Crystal record: Mn2VSbTe5 (P3m1)

The starting structure is that of Ge2Sb2Te5 (P-3m1), with half of the Sb replaced by V and Ge replaced by Mn in one ordered arrangement.

We optimised the atoms and lattice with plane-wave PBE+D3(BJ) in VASP, keeping the symmetry.

Computing times, on virtual CPUs of a shared server
Method | k-points | One run
PBE+D3(BJ) (VASP) | 9×9×2 | 3 min on 6 CPUs
One run is the wall time to compute the 9-atom cell from scratch, at fixed geometry with those k-points, plus any analysis of its bands, orbitals and charges, which differs between methods.

The density of states is a broadened average over interpolated bands, and can be 20% or more from the value at the Fermi level itself. The formation energy's elemental references include antiferromagnetic fcc Mn. The spins were started parallel, and another order may lie lower.

{"space_group": "P3m1 (No. 156)", "abc_angstrom": [4.017, 4.017, 16.266], "angles": [90, 90, 120], "sites": [["V", "1a", 0, 0, 0.313], ["Mn", "1b", 0.3333, 0.6667, 0.9078], ["Mn", "1c", 0.6667, 0.3333, 0.1075], ["Sb", "1a", 0, 0, 0.6769], ["Te", "1a", 0, 0, 0.0086], ["Te", "1c", 0.6667, 0.3333, 0.8124], ["Te", "1b", 0.3333, 0.6667, 0.2086], ["Te", "1b", 0.3333, 0.6667, 0.5663], ["Te", "1c", 0.6667, 0.3333, 0.3989]]}

Property | PBE+D3(BJ)
Formation energy (eV/atom) | −0.138
Spin moment per atom (μB) | 1.28
Volume per atom (Å³) | 25.25
Density of states at E_F (states/eV per atom) | 0.64

It has no band gap in PBE+D3(BJ), and the states at the Fermi level are mainly V d and Mn d.